Relaxed structures from a DFT study of Sn on Hf's site in HfO2 (P42/nmc)

They can include metastable forms and reference structures, such as a clean host or a free molecule. Learned potentials proposed many of the starting structures, and made any amorphous part.

A periodic cell (Hf19O40Sn), relaxed in r2SCAN:
60
Lattice="3.5764 7.1528 -5.2019 3.5764 7.1528 5.2019 7.1528 -3.5764 -5.2019" pbc="T T T"
O 9.851 2.731 -8.097
O 8.045 4.464 -7.519
Hf 6.276 4.464 -6.522
Hf 9.841 4.467 -6.475
O 9.799 2.647 -5.495
O 6.273 2.713 -5.491
O 6.247 6.232 -5.505
O 9.809 6.292 -5.491
O 13.395 9.849 -5.491
O 7.988 0.891 -4.92
O 4.396 4.448 -4.926
O 8.092 4.472 -4.919
O 11.667 8.039 -4.919
O 8 8.054 -4.905
Hf 8.054 -0.897 -3.911
Hf 4.481 2.675 -3.895
Hf 8.056 2.679 -3.907
Hf 4.477 6.233 -3.915
Hf 8.063 6.255 -3.912
Hf 11.616 6.258 -3.898
Hf 11.634 9.836 -3.902
Hf 8.06 9.852 -3.915
O 6.276 -0.936 -2.88
O 9.838 2.638 -2.886
O 2.681 2.659 -2.905
O 6.264 2.727 -2.886
O 6.268 6.168 -2.92
O 9.833 6.31 -2.879
O 9.835 9.805 -2.893
O 6.268 9.944 -2.926
O 4.487 0.897 -2.304
O 8.027 0.907 -2.318
O 4.459 4.469 -2.32
O 8.078 4.464 -2.317
O 4.512 8.056 -2.308
O 8.025 8.058 -2.315
O 11.642 8.066 -2.319
O 8.076 11.641 -2.316
Hf 2.689 0.887 -1.294
Hf 6.266 0.902 -1.302
Hf 2.687 4.467 -1.317
Hf 6.271 4.474 -1.319
Hf 9.845 4.461 -1.3
Sn 6.27 8.041 -1.332
Hf 9.849 8.047 -1.276
Hf 6.262 11.617 -1.322
O 2.67 2.698 -0.307
O 6.258 2.668 -0.29
O 9.85 6.226 -0.286
O 6.239 6.312 -0.293
O 6.241 9.774 -0.295
O 0.927 0.881 0.303
O 4.509 4.483 0.274
O 7.983 4.481 0.287
O 4.312 8.046 0.336
O 8.169 8.042 0.319
Hf 4.477 6.259 1.31
Hf 8.073 6.257 1.311
O 6.274 6.29 2.298
O 4.465 8.04 2.905

A periodic cell (Hf19O40Sn, charge +2), relaxed in r2SCAN:
60
Lattice="3.5764 7.1528 -5.2019 3.5764 7.1528 5.2019 7.1528 -3.5764 -5.2019" pbc="T T T"
O 9.93 2.931 -8.079
O 7.903 4.451 -7.613
Hf 6.132 4.452 -6.565
Hf 9.543 4.493 -6.476
O 6.268 2.696 -5.528
O 9.806 2.677 -5.452
O 6.191 6.211 -5.515
O 9.722 6.305 -5.482
O 13.444 9.816 -5.498
O 8.018 0.947 -4.999
O 4.436 4.396 -5.011
O 8.038 4.488 -4.972
O 7.96 8.065 -4.98
O 11.663 8.066 -4.977
Hf 8.018 -0.822 -4.015
Hf 4.485 6.168 -4.016
Hf 4.509 2.631 -3.945
Hf 8.038 2.7 -3.945
Hf 8.1 6.301 -3.912
Hf 8.015 9.789 -3.92
Hf 11.671 9.893 -3.918
Hf 11.729 6.379 -3.842
O 6.322 -1.162 -2.898
O 6.269 2.695 -2.892
O 9.779 2.699 -2.858
O 9.908 6.322 -2.912
O 6.192 6.505 -2.897
O 6.165 9.607 -2.864
O 9.839 9.812 -2.948
O 2.769 2.661 -2.843
O 4.504 0.774 -2.37
O 8.017 0.824 -2.397
O 4.515 4.552 -2.398
O 8.025 4.61 -2.376
O 8.183 8.052 -2.406
O 11.757 8.105 -2.402
O 7.93 11.56 -2.414
Hf 2.689 0.885 -1.288
Hf 6.258 0.908 -1.31
Hf 2.786 4.497 -1.298
Hf 6.272 4.483 -1.301
Hf 9.827 4.477 -1.327
Sn 6.502 8.021 -1.346
Hf 9.96 8.058 -1.346
Hf 6.171 11.584 -1.283
O 4.462 8.05 -1.067
O 2.649 2.728 -0.282
O 6.265 2.684 -0.312
O 9.931 6.263 -0.327
O 6.304 6.28 -0.245
O 6.265 9.769 -0.232
O 4.482 4.449 0.22
O 8.088 4.476 0.212
O 8.146 8.013 0.236
O 0.937 0.885 0.377
O 4.367 8.06 0.412
Hf 4.418 6.148 1.337
Hf 8.023 6.232 1.305
O 6.202 6.217 2.311
O 4.477 8.058 2.876

A periodic cell (Hf19O40Sn, charge -2), relaxed in r2SCAN:
60
Lattice="3.5764 7.1528 -5.2019 3.5764 7.1528 5.2019 7.1528 -3.5764 -5.2019" pbc="T T T"
O 9.789 2.457 -8.118
O 8.145 4.558 -7.513
Hf 6.331 4.489 -6.454
Hf 9.829 4.503 -6.404
O 6.432 2.671 -5.556
O 9.644 2.703 -5.543
O 6.361 6.305 -5.48
O 9.727 6.32 -5.52
O 13.471 9.728 -5.48
O 8.017 8.14 -4.974
O 8.045 0.857 -4.863
O 4.712 4.451 -4.872
O 8.02 4.517 -4.861
O 11.362 8.088 -4.87
Hf 8.04 6.365 -3.951
Hf 8.031 -0.991 -3.948
Hf 8.035 2.685 -3.9
Hf 4.42 6.223 -3.902
Hf 11.57 6.305 -3.892
Hf 11.616 9.835 -3.897
Hf 8.082 9.884 -3.903
Hf 4.359 2.692 -3.844
O 6.274 -0.633 -2.927
O 6.207 2.677 -2.935
O 9.866 2.7 -2.93
O 9.797 6.023 -2.92
O 6.249 6.124 -2.921
O 6.247 9.984 -2.922
O 9.868 10.089 -2.929
O 2.582 2.669 -2.824
O 4.22 8.045 -2.496
O 8.273 8.077 -2.498
O 4.419 1.02 -2.313
O 4.399 4.386 -2.281
O 11.507 7.986 -2.311
O 8.098 11.719 -2.282
O 8.053 1.08 -2.246
O 8.019 4.299 -2.245
Hf 6.214 4.484 -1.392
Hf 6.283 11.622 -1.398
Hf 2.672 0.899 -1.297
Hf 6.233 0.979 -1.343
Hf 9.834 4.392 -1.34
Sn 6.249 8.06 -1.3
Hf 2.592 4.465 -1.249
Hf 9.816 8.019 -1.203
O 2.563 2.65 -0.278
O 6.172 2.795 -0.286
O 9.911 6.204 -0.314
O 6.269 6.028 -0.095
O 6.233 10.087 -0.094
O 0.9 0.813 0.23
O 8.278 4.434 0.33
O 4.217 4.507 0.325
O 4.313 8.05 0.331
O 8.179 8.057 0.329
Hf 8.078 6.22 1.306
Hf 4.562 6.263 1.359
O 6.336 6.29 2.38
O 4.497 7.945 2.889

A periodic cell (Hf19O40Sn, charge -1, atomic moments summing to 0.9 μB), relaxed in r2SCAN:
60
Lattice="3.5764 7.1528 -5.2019 3.5764 7.1528 5.2019 7.1528 -3.5764 -5.2019" pbc="T T T"
O 9.806 2.589 -8.098
O 8.087 4.521 -7.513
Hf 6.29 4.48 -6.479
Hf 9.832 4.492 -6.453
O 6.343 2.682 -5.514
O 9.732 2.694 -5.511
O 6.291 6.283 -5.487
O 9.784 6.296 -5.501
O 13.441 9.79 -5.483
O 8.043 0.877 -4.891
O 4.57 4.458 -4.899
O 8.029 4.499 -4.891
O 8.031 8.089 -4.936
O 11.507 8.072 -4.897
Hf 8.039 -0.934 -3.923
Hf 4.416 2.686 -3.871
Hf 8.036 2.687 -3.898
Hf 4.443 6.241 -3.903
Hf 8.034 6.307 -3.924
Hf 11.588 6.281 -3.893
Hf 11.613 9.841 -3.897
Hf 8.052 9.864 -3.902
O 6.267 -0.774 -2.897
O 2.634 2.686 -2.859
O 6.225 2.685 -2.905
O 9.846 2.697 -2.904
O 6.25 6.157 -2.909
O 9.805 6.158 -2.894
O 9.843 9.949 -2.899
O 6.245 9.954 -2.909
O 4.371 8.048 -2.401
O 8.125 8.065 -2.401
O 4.441 0.947 -2.308
O 8.042 0.999 -2.281
O 4.427 4.439 -2.295
O 8.03 4.386 -2.283
O 11.562 8.016 -2.311
O 8.069 11.675 -2.294
Hf 2.671 0.899 -1.297
Hf 6.244 0.94 -1.318
Hf 9.828 4.434 -1.317
Hf 2.63 4.473 -1.275
Hf 6.231 4.484 -1.344
Hf 9.816 8.036 -1.252
Sn 6.249 8.056 -1.298
Hf 6.265 11.621 -1.344
O 2.631 2.669 -0.285
O 6.207 2.739 -0.283
O 9.866 6.232 -0.298
O 6.256 6.177 -0.193
O 6.239 9.931 -0.191
O 0.888 0.863 0.265
O 4.349 4.496 0.301
O 8.139 4.458 0.303
O 4.351 8.051 0.315
O 8.144 8.055 0.315
Hf 8.06 6.248 1.309
Hf 4.503 6.266 1.331
O 6.284 6.274 2.341
O 4.478 8.015 2.892

A periodic cell (Hf19O40Sn, charge +2), relaxed in r2SCAN:
60
Lattice="3.5764 7.1528 -5.2019 3.5764 7.1528 5.2019 7.1528 -3.5764 -5.2019" pbc="T T T"
O 9.794 2.776 -8.136
O 7.96 4.419 -7.593
Hf 9.746 4.408 -6.611
Hf 6.23 4.428 -6.514
O 6.283 2.668 -5.487
O 10.132 2.715 -5.511
O 10.101 6.126 -5.458
O 13.373 9.874 -5.514
O 6.247 6.163 -5.438
O 8.17 0.905 -4.965
O 4.329 4.41 -4.983
O 8.142 4.41 -4.991
O 8.102 7.894 -4.968
O 11.665 8.136 -5.005
Hf 11.586 9.926 -3.967
Hf 8.034 -0.91 -3.905
Hf 8.017 2.648 -3.885
Hf 4.439 2.67 -3.896
Hf 8.046 6.129 -3.865
Hf 4.436 6.217 -3.923
Hf 8.034 9.687 -3.934
Hf 11.64 6.512 -3.848
O 6.216 -0.995 -2.871
O 9.801 2.514 -2.88
O 6.229 2.767 -2.909
O 6.262 6.193 -2.883
O 9.819 9.731 -2.92
O 6.264 9.872 -2.901
O 2.697 2.691 -2.825
O 9.824 6.306 -2.827
O 7.974 0.832 -2.382
O 4.433 4.525 -2.379
O 8.051 4.453 -2.37
O 8.018 8.033 -2.357
O 11.653 8.046 -2.357
O 8.062 11.574 -2.375
O 4.516 0.858 -2.339
O 4.484 8.041 -2.264
Sn 6.278 8.024 -1.356
Hf 6.294 0.786 -1.262
Hf 2.71 4.403 -1.271
Hf 6.196 4.453 -1.346
Hf 9.834 8.052 -1.327
Hf 6.207 11.616 -1.337
Hf 2.795 0.796 -1.248
Hf 9.717 4.528 -1.218
O 2.742 2.593 -0.271
O 6.296 2.634 -0.335
O 6.036 9.717 -0.251
O 6.048 6.331 -0.236
O 9.881 6.298 -0.236
O 4.522 4.295 0.188
O 7.983 4.568 0.207
O 0.909 0.87 0.262
O 8.053 8.055 0.255
Hf 4.449 5.94 1.329
Hf 8.007 6.327 1.329
O 4.423 8.018 1.499
O 6.244 6.261 2.383
O 4.448 8.023 2.989

A periodic cell (Hf19O40Sn), relaxed in r2SCAN:
60
Lattice="3.5764 7.1528 -5.2019 3.5764 7.1528 5.2019 7.1528 -3.5764 -5.2019" pbc="T T T"
O 9.841 2.685 -8.094
O 8.064 4.466 -7.518
Hf 6.262 4.444 -6.569
Hf 9.824 4.447 -6.431
O 9.813 2.606 -5.488
O 6.294 2.718 -5.496
O 6.257 6.188 -5.498
O 9.801 6.299 -5.485
O 13.411 9.845 -5.493
O 7.969 0.873 -4.901
O 4.37 4.425 -4.921
O 8.13 4.454 -4.908
O 7.983 8.044 -4.895
O 11.717 8.012 -4.906
Hf 8.029 -0.92 -3.903
Hf 4.476 2.639 -3.905
Hf 8.043 2.663 -3.903
Hf 4.466 6.204 -3.912
Hf 8.077 6.243 -3.913
Hf 11.62 6.231 -3.889
Hf 8.055 9.841 -3.91
Hf 11.631 9.815 -3.905
O 6.258 -0.881 -2.877
O 2.689 2.714 -2.903
O 6.256 2.687 -2.883
O 9.831 2.684 -2.881
O 6.271 6.267 -2.913
O 9.84 6.266 -2.872
O 6.258 9.858 -2.914
O 9.84 9.863 -2.91
O 4.445 0.894 -2.296
O 8.048 0.903 -2.308
O 4.493 4.496 -2.323
O 8.042 4.475 -2.317
O 4.449 8.064 -2.297
O 8.082 8.065 -2.305
O 11.619 8.067 -2.311
O 8.031 11.615 -2.321
Hf 2.691 4.45 -1.359
Sn 6.267 8.021 -1.43
Hf 6.249 0.882 -1.342
Hf 9.834 4.441 -1.34
Hf 6.269 4.461 -1.274
Hf 6.251 11.586 -1.277
Hf 2.679 0.868 -1.238
Hf 9.857 8.019 -1.229
O 6.275 2.634 -0.292
O 2.689 2.709 -0.3
O 9.88 6.181 -0.279
O 6.259 6.337 -0.285
O 6.264 9.706 -0.289
O 0.975 0.862 0.317
O 4.565 4.474 0.276
O 7.974 4.466 0.284
O 8.252 8.018 0.348
O 4.27 8.03 0.354
Hf 4.461 6.248 1.305
Hf 8.051 6.24 1.314
O 6.256 6.231 2.307
O 4.492 8.052 2.914

A periodic cell (Hf19O40Sn), relaxed in r2SCAN:
60
Lattice="3.5764 7.1528 -5.2019 3.5764 7.1528 5.2019 7.1528 -3.5764 -5.2019" pbc="T T T"
O 9.828 2.735 -8.08
O 7.998 4.437 -7.493
Hf 6.24 4.445 -6.453
Hf 9.818 4.435 -6.513
O 6.296 2.655 -5.479
O 9.872 2.652 -5.48
O 9.875 6.216 -5.475
O 6.309 6.255 -5.502
O 13.444 9.796 -5.479
O 8.072 0.868 -4.909
O 4.512 4.446 -4.909
O 8.087 4.438 -4.906
O 8.118 8.021 -4.877
O 11.655 8.017 -4.898
Hf 8.031 -0.918 -3.897
Hf 4.44 2.676 -3.884
Hf 8.015 2.653 -3.883
Hf 4.444 6.231 -3.905
Hf 8.004 6.221 -3.896
Hf 11.563 6.24 -3.878
Hf 8.016 9.814 -3.901
Hf 11.59 9.804 -3.882
O 6.263 -1.013 -2.871
O 2.643 2.579 -2.907
O 9.814 2.575 -2.886
O 6.233 2.73 -2.883
O 6.227 6.033 -2.939
O 9.787 6.334 -2.87
O 9.797 9.735 -2.874
O 6.241 10.01 -2.945
O 4.491 0.864 -2.284
O 7.97 0.895 -2.302
O 4.386 4.4 -2.311
O 8.076 4.417 -2.292
O 4.549 8.019 -2.315
O 7.917 8.027 -2.298
O 11.627 8.03 -2.301
O 8.082 11.642 -2.308
Hf 2.638 0.867 -1.356
Hf 6.215 4.428 -1.359
Hf 6.226 11.61 -1.359
Hf 2.642 4.441 -1.256
Hf 9.783 8.024 -1.307
Hf 6.231 0.868 -1.232
Hf 9.807 4.44 -1.234
Sn 6.23 8.017 -1.17
O 2.72 2.635 -0.304
O 6.315 2.666 -0.275
O 6.309 6.209 -0.286
O 9.862 6.242 -0.275
O 6.305 9.828 -0.293
O 0.91 0.867 0.288
O 4.516 4.441 0.279
O 8.101 4.442 0.328
O 4.488 8.015 0.324
O 8.118 8.023 0.325
Hf 4.444 6.205 1.321
Hf 8.049 6.226 1.324
O 6.25 6.309 2.299
O 4.394 8.025 2.893

A periodic cell (Hf47O96Sn), relaxed in r2SCAN:
144
Lattice="0 -7.1528 10.4038 7.1528 -10.7293 0 7.1528 10.7293 0" pbc="T T T"
O 4.474 -6.265 0.295
O 8.043 -6.252 0.288
O 4.471 -2.689 0.288
O 8.041 -2.677 0.303
O 11.628 -2.677 0.302
O 0.905 0.892 0.303
O 4.45 0.897 0.299
O 8.041 0.893 0.295
O 11.629 0.893 0.295
O 4.473 4.48 0.287
O 8.042 4.464 0.295
O 8.044 8.037 0.286
Hf 8.046 -8.038 1.292
Hf 4.47 -4.475 1.303
Hf 8.046 -4.469 1.305
Hf 11.623 -4.468 1.306
Hf 0.893 -0.908 1.291
Hf 4.474 -0.902 1.29
Hf 8.047 -0.89 1.312
Hf 11.627 -0.889 1.312
Hf 4.474 2.696 1.29
Hf 8.046 2.677 1.309
Hf 11.625 2.677 1.309
Hf 8.047 6.253 1.304
O 6.265 -8.063 2.314
O 9.837 -7.959 2.282
O 2.682 -4.464 2.312
O 6.258 -4.468 2.312
O 9.835 -4.475 2.315
O 2.683 -0.968 2.284
O 6.252 -0.874 2.317
O 9.836 -0.892 2.315
O 13.421 -0.875 2.317
O 6.253 2.667 2.314
O 9.835 2.68 2.312
O 6.26 6.259 2.312
O 8.073 -9.829 2.902
O 4.469 -6.261 2.892
O 8.033 -6.244 2.896
O 0.883 -2.694 2.896
O 4.482 -2.692 2.894
O 8.047 -2.677 2.896
O 11.625 -2.679 2.896
O 4.446 0.901 2.897
O 8.049 0.895 2.898
O 11.623 0.894 2.899
O 4.483 4.485 2.898
O 8.046 4.468 2.893
Hf 6.258 -9.836 3.933
Hf 2.682 -6.253 3.909
Hf 6.252 -6.252 3.903
Hf 9.833 -6.271 3.888
Hf 2.683 -2.672 3.888
Hf 6.263 -2.686 3.902
Hf 9.836 -2.689 3.912
Hf 13.408 -2.69 3.905
Sn 2.686 0.891 3.878
Hf 6.264 0.894 3.929
Hf 9.837 0.893 3.903
Hf 6.264 4.474 3.903
O 6.224 -11.645 4.915
O 9.821 -8.101 4.912
O 6.224 -8.026 4.912
O 2.68 -4.461 4.905
O 6.255 -4.468 4.92
O 9.833 -4.481 4.909
O 13.407 -4.474 4.921
O 6.285 -0.911 4.914
O 9.834 -0.894 4.917
O 2.666 -0.843 4.914
O 6.283 2.699 4.914
O 9.834 2.682 4.913
O 4.473 -9.835 5.498
O 7.909 -9.835 5.535
O 8.062 -6.271 5.495
O 11.596 -6.277 5.496
O 4.45 -6.247 5.497
O 0.908 -2.671 5.492
O 4.445 -2.665 5.492
O 8.061 -2.693 5.5
O 11.604 -2.695 5.501
O 4.575 0.893 5.525
O 8.041 0.893 5.497
O 8.06 4.48 5.498
Hf 8.037 -11.62 6.518
Hf 8.034 -8.051 6.517
Hf 11.633 -8.054 6.52
Hf 4.469 -8.041 6.5
Hf 0.894 -4.462 6.504
Hf 4.467 -4.459 6.502
Hf 8.048 -4.48 6.506
Hf 11.619 -4.482 6.505
Hf 4.484 -0.89 6.521
Hf 8.05 -0.899 6.502
Hf 11.622 -0.899 6.502
Hf 8.048 2.686 6.501
O 6.251 -11.629 7.524
O 9.836 -11.622 7.511
O 2.682 -8.045 7.508
O 6.25 -8.04 7.524
O 9.833 -8.049 7.511
O 2.681 -4.459 7.507
O 6.258 -4.471 7.513
O 9.834 -4.482 7.516
O 13.41 -4.473 7.514
O 6.268 -0.899 7.524
O 9.835 -0.897 7.515
O 6.265 2.686 7.523
O 8.044 -13.409 8.095
O 4.467 -9.836 8.095
O 8.046 -9.834 8.113
O 0.895 -6.256 8.097
O 4.465 -6.253 8.096
O 8.042 -6.261 8.103
O 11.626 -6.264 8.102
O 4.473 -2.679 8.095
O 8.05 -2.689 8.099
O 11.619 -2.689 8.099
O 4.471 0.893 8.111
O 8.05 0.892 8.094
Hf 6.254 -13.41 9.107
Hf 2.682 -9.843 9.101
Hf 6.251 -9.835 9.11
Hf 9.835 -9.83 9.115
Hf 2.681 -6.26 9.103
Hf 6.25 -6.26 9.106
Hf 9.834 -6.26 9.107
Hf 13.417 -6.259 9.108
Hf 2.681 -2.675 9.102
Hf 6.262 -2.683 9.106
Hf 9.835 -2.689 9.108
Hf 6.267 0.893 9.11
O 6.267 -15.2 10.117
O 6.256 -11.623 10.119
O 9.834 -11.618 10.117
O 2.68 -8.052 10.102
O 6.245 -8.047 10.121
O 9.834 -8.044 10.118
O 13.422 -8.048 10.121
O 2.679 -4.466 10.1
O 6.248 -4.472 10.116
O 9.834 -4.476 10.116
O 6.261 -0.895 10.119
O 9.835 -0.902 10.116

A periodic cell (Hf47O96Sn, charge +2), relaxed in r2SCAN:
144
Lattice="0 -7.1528 10.4038 7.1528 -10.7293 0 7.1528 10.7293 0" pbc="T T T"
O 8.051 -2.709 0.212
O 4.465 -6.274 0.286
O 8.055 -6.281 0.281
O 4.515 -2.71 0.279
O 11.594 -2.705 0.299
O 4.493 0.883 0.285
O 8.054 0.869 0.265
O 11.622 0.883 0.275
O 4.493 4.46 0.279
O 8.053 4.464 0.276
O 8.056 8.047 0.276
O 0.903 0.88 0.377
Hf 4.485 -4.502 1.329
Hf 8.053 -4.499 1.292
Hf 11.635 -4.505 1.335
Hf 4.481 -0.909 1.3
Hf 8.044 -0.92 1.264
Hf 11.62 -0.899 1.312
Hf 4.481 2.676 1.287
Hf 8.047 2.661 1.267
Hf 11.622 2.67 1.292
Hf 8.056 6.247 1.302
Hf 8.059 -8.035 1.35
Hf 0.907 -0.923 1.358
O 6.243 -8.113 2.34
O 9.872 -8 2.326
O 2.685 -4.45 2.321
O 6.277 -4.494 2.329
O 9.834 -4.49 2.331
O 2.712 -0.936 2.328
O 6.273 -0.894 2.315
O 9.818 -0.923 2.314
O 13.404 -0.84 2.342
O 6.267 2.676 2.309
O 9.828 2.694 2.305
O 6.278 6.279 2.325
O 8.051 -2.696 2.836
O 4.495 -6.275 2.887
O 8.046 -6.289 2.88
O 0.896 -2.661 2.886
O 4.486 -2.695 2.883
O 11.651 -2.662 2.897
O 4.488 0.88 2.874
O 8.049 0.893 2.87
O 11.572 0.872 2.858
O 4.491 4.49 2.881
O 8.054 4.48 2.877
O 8.085 -9.838 3.04
Hf 6.187 -9.85 3.856
Hf 2.691 -6.321 3.871
Hf 6.275 -6.263 3.93
Hf 9.849 -6.25 3.91
Hf 2.697 -2.729 3.91
Hf 6.274 -2.675 3.861
Hf 9.837 -2.658 3.857
Hf 13.43 -2.709 3.936
Sn 2.755 0.876 3.89
Hf 6.283 0.876 3.907
Hf 9.804 0.874 3.888
Hf 6.274 4.428 3.873
O 6.582 -11.574 4.936
O 6.571 -8.121 4.931
O 2.843 -4.567 4.889
O 13.34 -4.554 4.918
O 6.175 -4.421 4.906
O 9.995 -4.401 4.894
O 6.25 -0.908 4.921
O 9.905 -0.891 4.926
O 9.907 2.639 4.923
O 6.254 2.665 4.927
O 9.619 -8.129 4.958
O 2.471 -0.843 4.967
O 8.101 -6.074 5.433
O 0.95 -2.899 5.447
O 8.079 -2.66 5.437
O 4.627 -9.852 5.475
O 4.649 -6.355 5.504
O 11.493 -6.339 5.494
O 4.338 -2.634 5.497
O 11.822 -2.619 5.516
O 4.445 0.882 5.496
O 8.056 0.876 5.468
O 8.09 4.411 5.478
Hf 8.057 -11.939 6.549
Hf 4.478 -8.082 6.546
Hf 11.625 -8.071 6.546
Hf 8.056 -7.758 6.543
Hf 4.475 -4.491 6.457
Hf 11.631 -4.48 6.461
Hf 8.054 -4.357 6.543
Hf 4.467 -0.901 6.541
Hf 8.046 -0.898 6.508
Hf 8.045 2.64 6.519
Hf 0.896 -4.613 6.563
Hf 11.633 -0.887 6.551
O 8.073 -9.847 6.684
O 2.683 -8.075 7.522
O 2.688 -4.5 7.516
O 6.27 -4.481 7.508
O 9.842 -4.474 7.507
O 13.423 -4.483 7.528
O 6.264 -0.914 7.52
O 9.836 -0.903 7.517
O 6.269 2.667 7.532
O 6.264 -11.663 7.58
O 9.853 -11.68 7.586
O 6.26 -8.022 7.564
O 9.854 -8.004 7.575
O 8.054 -13.434 8.081
O 4.447 -9.855 8.089
O 0.898 -6.28 8.127
O 4.456 -6.266 8.093
O 8.053 -6.263 8.069
O 11.655 -6.246 8.09
O 4.492 -2.723 8.089
O 8.053 -2.685 8.069
O 11.613 -2.708 8.098
O 4.504 0.885 8.102
O 8.047 0.877 8.074
O 8.065 -9.843 8.164
Hf 6.236 -13.434 9.115
Hf 2.652 -9.846 9.123
Hf 2.7 -6.266 9.136
Hf 6.237 -6.282 9.104
Hf 9.873 -6.282 9.102
Hf 13.403 -6.267 9.146
Hf 2.72 -2.697 9.113
Hf 6.262 -2.694 9.112
Hf 9.841 -2.697 9.117
Hf 6.295 0.886 9.13
Hf 6.157 -9.871 9.174
Hf 9.961 -9.864 9.191
O 6.257 -15.212 10.142
O 2.713 -8.066 10.133
O 6.249 -8.065 10.138
O 9.863 -8.06 10.145
O 13.396 -8.067 10.145
O 2.7 -4.486 10.131
O 6.279 -4.484 10.111
O 9.835 -4.486 10.113
O 6.266 -0.899 10.128
O 9.843 -0.9 10.123
O 6.248 -11.657 10.155
O 9.859 -11.655 10.16

A periodic cell (Hf47O96Sn, charge -2), relaxed in r2SCAN:
144
Lattice="0 -7.1528 10.4038 7.1528 -10.7293 0 7.1528 10.7293 0" pbc="T T T"
O 0.945 0.872 0.189
O 4.432 0.896 0.195
O 4.499 -6.257 0.276
O 8.027 -6.265 0.295
O 4.502 -2.686 0.279
O 8.07 -2.679 0.31
O 11.587 -2.683 0.312
O 8.064 0.9 0.293
O 11.601 0.908 0.293
O 4.479 4.467 0.292
O 8.027 4.484 0.276
O 8.034 8.046 0.274
Hf 8.015 -8.091 1.268
Hf 4.478 -4.47 1.298
Hf 8.063 -4.478 1.32
Hf 11.61 -4.472 1.324
Hf 0.857 -0.876 1.282
Hf 4.506 -0.869 1.272
Hf 8.081 -0.892 1.314
Hf 11.592 -0.888 1.304
Hf 4.499 2.651 1.282
Hf 8.063 2.699 1.292
Hf 11.607 2.698 1.301
Hf 8.041 6.261 1.303
O 2.683 -1.011 2.241
O 6.228 -7.888 2.274
O 9.831 -7.935 2.255
O 6.262 -4.462 2.292
O 9.835 -4.514 2.337
O 2.684 -4.42 2.283
O 13.373 -1.052 2.269
O 6.298 -1.041 2.275
O 9.839 -0.857 2.34
O 9.835 2.672 2.302
O 6.291 2.841 2.268
O 6.258 6.26 2.292
O 7.819 -9.837 2.679
O 4.693 0.894 2.687
O 4.428 -6.187 2.877
O 8.036 -6.224 2.917
O 11.577 -2.754 2.91
O 0.88 -2.7 2.907
O 4.487 -2.701 2.904
O 8.099 -2.741 2.91
O 8.035 0.901 2.872
O 11.64 0.904 2.871
O 4.48 4.492 2.921
O 8.091 4.543 2.874
Hf 9.831 -6.308 3.848
Hf 2.686 -2.63 3.826
Hf 6.229 -9.831 3.914
Hf 6.239 -6.254 3.887
Hf 2.681 -6.176 3.923
Hf 6.28 -2.681 3.89
Hf 13.391 -2.679 3.894
Sn 2.687 0.895 3.879
Hf 6.292 0.89 3.913
Hf 9.836 0.89 3.928
Hf 6.281 4.472 3.891
Hf 9.839 -2.766 3.967
O 6.477 2.673 4.849
O 6.039 -11.612 4.856
O 6.072 -8.05 4.863
O 6.271 -4.469 4.89
O 13.404 -4.467 4.89
O 2.684 -4.35 4.916
O 6.465 -0.889 4.868
O 9.845 -0.939 4.894
O 9.828 2.739 4.867
O 9.843 -4.595 4.955
O 9.843 -7.854 5.153
O 2.685 -1.105 5.152
O 7.825 -13.36 5.523
O 4.326 -9.823 5.51
O 7.842 -9.842 5.543
O 7.849 -6.306 5.524
O 11.846 -6.31 5.532
O 4.416 -6.193 5.472
O 8.124 -2.743 5.517
O 11.558 -2.742 5.518
O 4.689 -2.636 5.519
O 4.679 0.895 5.543
O 8.199 0.892 5.511
O 8.105 4.541 5.471
Hf 8.062 2.719 6.443
Hf 8.083 -8.063 6.549
Hf 4.466 -8.006 6.453
Hf 8.043 -4.528 6.504
Hf 11.639 -4.524 6.501
Hf 0.886 -4.417 6.483
Hf 4.485 -4.418 6.484
Hf 4.441 -0.886 6.549
Hf 8.059 -0.915 6.47
Hf 11.621 -0.907 6.465
Hf 8.091 -11.617 6.56
Hf 11.583 -8.058 6.561
O 6.245 -11.646 7.497
O 2.688 -8.014 7.485
O 6.24 -8.03 7.496
O 6.258 -4.465 7.515
O 9.841 -4.51 7.52
O 13.421 -4.474 7.517
O 2.686 -4.434 7.486
O 6.279 -0.904 7.503
O 9.84 -0.942 7.511
O 6.288 2.695 7.489
O 9.845 -11.527 7.628
O 9.829 -8.121 7.631
O 0.902 -6.243 8.036
O 4.474 -6.238 8.039
O 8.073 -13.38 8.1
O 4.465 -9.851 8.078
O 8.027 -9.833 8.134
O 8.061 -6.275 8.101
O 11.613 -6.293 8.103
O 4.455 -2.653 8.1
O 8.046 -2.705 8.1
O 11.634 -2.716 8.101
O 4.493 0.911 8.135
O 8.066 0.885 8.08
Hf 6.264 -13.409 9.106
Hf 2.689 -9.843 9.087
Hf 6.226 -9.835 9.102
Hf 2.687 -6.276 9.061
Hf 6.237 -6.263 9.063
Hf 13.444 -6.27 9.054
Hf 9.836 -6.246 9.149
Hf 6.265 -2.675 9.104
Hf 9.841 -2.666 9.069
Hf 6.299 0.895 9.093
Hf 9.837 -9.841 9.155
Hf 2.688 -2.689 9.151
O 6.29 -15.229 10.094
O 6.268 -11.62 10.096
O 2.709 -8.064 10.066
O 6.245 -8.03 10.096
O 13.411 -8.034 10.095
O 2.673 -4.478 10.085
O 6.253 -4.487 10.094
O 9.828 -4.444 10.115
O 6.248 -0.884 10.1
O 9.849 -0.896 10.104
O 9.825 -11.641 10.177
O 9.837 -8.034 10.168
